Relaxed structures: Fe4Co3PtNi2

Films of Fe4Co3PtNi2 with (110) faces were cut to different thicknesses. Each has the bulk's composition, and bare surfaces. The in-plane lattice was held at the bulk's, and all atoms relaxed.

Fe4Co3PtNi2 (P4mm), spin-polarized, relaxed in r2SCAN:
{"group": "P4mm", "cell": {"a": 2.863, "c": 14.364}, "sites": [["Co", "1b", 0.5, 0.5, 0.2942], ["Co", "1b", 0.5, 0.5, 0.7145], ["Co", "1b", 0.5, 0.5, 0.9082], ["Fe", "1a", 0, 0, 0.0023], ["Fe", "1a", 0, 0, 0.1989], ["Fe", "1a", 0, 0, 0.3944], ["Fe", "1a", 0, 0, 0.8066], ["Ni", "1b", 0.5, 0.5, 0.1008], ["Ni", "1b", 0.5, 0.5, 0.4811], ["Pt", "1a", 0, 0, 0.5989]]}

The (110) surface of Fe4Co3PtNi2 (P4mm), 4.0 Å film, spin-polarized, relaxed in PBEsol:
20
Lattice="14.1531 0 0 0 4.01 0 0 0 15.005" pbc="T T F"
Fe 0.005 2.005 6.441
Fe 2.716 2.005 6.425
Fe 8.571 2.005 6.439
Pt 5.694 2.005 6.502
Fe 11.29 2.005 6.46
Ni 7.362 0 6.578
Co 9.96 0 6.641
Co 1.335 0 6.656
Co 4.023 0 6.683
Ni 12.732 0 6.675
Co 1.335 2.005 8.349
Co 4.023 2.005 8.322
Ni 12.732 2.005 8.33
Ni 7.362 2.005 8.427
Co 9.96 2.005 8.364
Pt 5.694 0 8.503
Fe 11.29 0 8.545
Fe 0.005 0 8.564
Fe 2.716 0 8.58
Fe 8.571 0 8.566

The (110) surface of Fe4Co3PtNi2 (P4mm), 4.0 Å film, spin-polarized, relaxed in r2SCAN:
20
Lattice="14.3644 0 0 0 4.0486 0 0 0 15.005" pbc="T T F"
Fe 2.767 2.024 6.449
Pt 5.741 2.024 6.381
Fe 8.723 2.024 6.382
Fe 11.492 2.024 6.428
Fe 14.339 2.024 6.425
Co 1.345 0 6.641
Co 10.105 0 6.649
Co 4.186 0 6.664
Ni 7.39 0 6.687
Ni 12.917 0 6.673
Co 4.186 2.024 8.341
Ni 7.39 2.024 8.317
Ni 12.917 2.024 8.332
Co 1.345 2.024 8.364
Co 10.105 2.024 8.356
Fe 2.767 0 8.556
Pt 5.741 0 8.624
Fe 8.723 0 8.623
Fe 11.492 0 8.577
Fe 14.339 0 8.58

The (110) surface of Fe4Co3PtNi2 (P4mm), 6.0 Å film, spin-polarized, relaxed in PBEsol:
30
Lattice="14.1531 0 0 0 4.01 0 0 0 17.01" pbc="T T F"
Fe 8.583 2.005 6.442
Ni 7.336 0 6.478
Fe 2.726 2.005 6.493
Fe 11.29 2.005 6.466
Fe 14.146 2.005 6.46
Co 1.323 0 6.613
Co 4.072 0 6.6
Co 9.969 0 6.615
Ni 12.718 0 6.619
Pt 5.683 2.005 6.569
Fe 2.718 0 8.505
Pt 5.731 0 8.505
Fe 8.554 0 8.505
Fe 11.31 0 8.505
Fe 14.127 0 8.505
Co 1.294 2.005 8.505
Co 3.991 2.005 8.505
Ni 7.403 2.005 8.505
Co 9.983 2.005 8.505
Ni 12.721 2.005 8.505
Co 1.323 0 10.397
Co 4.072 0 10.41
Co 9.969 0 10.395
Ni 12.718 0 10.39
Pt 5.683 2.005 10.441
Ni 7.336 0 10.532
Fe 2.726 2.005 10.517
Fe 11.29 2.005 10.544
Fe 8.583 2.005 10.568
Fe 14.146 2.005 10.55

The (110) surface of Fe4Co3PtNi2 (P4mm), 6.0 Å film, spin-polarized, relaxed in r2SCAN:
30
Lattice="14.3644 0 0 0 4.0486 0 0 0 17.01" pbc="T T F"
Fe 8.717 2.024 6.444
Fe 11.468 2.024 6.436
Fe 14.342 2.024 6.435
Ni 7.394 0 6.466
Fe 2.74 2.024 6.487
Pt 5.774 2.024 6.542
Co 1.348 0 6.591
Co 4.18 0 6.559
Co 10.105 0 6.587
Ni 12.913 0 6.637
Fe 2.777 0 8.505
Pt 5.794 0 8.505
Fe 8.687 0 8.505
Fe 11.466 0 8.505
Fe 14.354 0 8.505
Co 1.327 2.024 8.505
Co 4.105 2.024 8.505
Ni 7.502 2.024 8.505
Co 10.133 2.024 8.505
Ni 12.905 2.024 8.505
Co 1.348 0 10.419
Co 10.105 0 10.423
Ni 12.913 0 10.373
Co 4.18 0 10.451
Ni 7.394 0 10.544
Fe 2.74 2.024 10.523
Pt 5.774 2.024 10.468
Fe 8.717 2.024 10.566
Fe 11.468 2.024 10.574
Fe 14.342 2.024 10.575

The (110) surface of Fe4Co3PtNi2 (P4mm), 8.0 Å film, spin-polarized, relaxed in PBEsol:
40
Lattice="14.1531 0 0 0 4.01 0 0 0 19.015" pbc="T T F"
Fe -0.001 2.005 6.389
Fe 8.627 2.005 6.394
Fe 11.299 2.005 6.392
Fe 2.702 2.005 6.464
Co 1.308 0 6.646
Ni 7.339 0 6.561
Co 10.001 0 6.641
Ni 12.724 0 6.606
Pt 5.653 2.005 6.564
Co 4.04 0 6.679
Ni 12.722 2.005 8.327
Ni 7.412 2.005 8.4
Fe 2.678 0 8.546
Fe 8.608 0 8.525
Fe 14.076 0 8.549
Co 1.263 2.005 8.456
Co 3.98 2.005 8.453
Co 10.012 2.005 8.458
Pt 5.718 0 8.559
Fe 11.37 0 8.555
Fe 2.678 2.005 10.469
Pt 5.718 2.005 10.456
Fe 8.608 2.005 10.49
Fe 11.37 2.005 10.46
Fe 14.076 2.005 10.466
Co 1.263 0 10.559
Co 3.98 0 10.562
Ni 7.412 0 10.615
Co 10.012 0 10.557
Ni 12.722 0 10.688
Co 4.04 2.005 12.336
Co 1.308 2.005 12.369
Co 10.001 2.005 12.374
Ni 12.724 2.005 12.409
Pt 5.653 0 12.451
Ni 7.339 2.005 12.454
Fe -0.001 0 12.626
Fe 2.702 0 12.551
Fe 8.627 0 12.621
Fe 11.299 0 12.623

The (110) surface of Fe4Co3PtNi2 (P4mm), 8.0 Å film, spin-polarized, relaxed in r2SCAN:
40
Lattice="14.3644 0 0 0 4.0486 0 0 0 19.015" pbc="T T F"
Fe 8.726 2.024 6.378
Fe 11.471 2.024 6.414
Fe 14.345 2.024 6.417
Ni 7.432 0 6.543
Fe 2.738 2.024 6.463
Pt 5.742 2.024 6.539
Co 1.333 0 6.609
Co 4.161 0 6.594
Co 10.128 0 6.593
Ni 12.913 0 6.627
Ni 7.503 2.024 8.4
Fe 2.768 0 8.513
Pt 5.791 0 8.54
Fe 8.704 0 8.506
Fe 11.483 0 8.499
Fe 14.333 0 8.503
Co 1.311 2.024 8.484
Co 4.084 2.024 8.453
Co 10.138 2.024 8.477
Ni 12.905 2.024 8.47
Co 1.311 0 10.531
Co 10.138 0 10.538
Ni 12.905 0 10.545
Fe 2.768 2.024 10.501
Pt 5.791 2.024 10.475
Fe 8.704 2.024 10.509
Fe 11.483 2.024 10.516
Fe 14.333 2.024 10.512
Co 4.084 0 10.562
Ni 7.503 0 10.615
Co 1.333 2.024 12.406
Co 4.161 2.024 12.421
Co 10.128 2.024 12.422
Ni 12.913 2.024 12.388
Pt 5.742 0 12.476
Ni 7.432 2.024 12.472
Fe 2.738 0 12.552
Fe 8.726 0 12.637
Fe 11.471 0 12.601
Fe 14.345 0 12.598
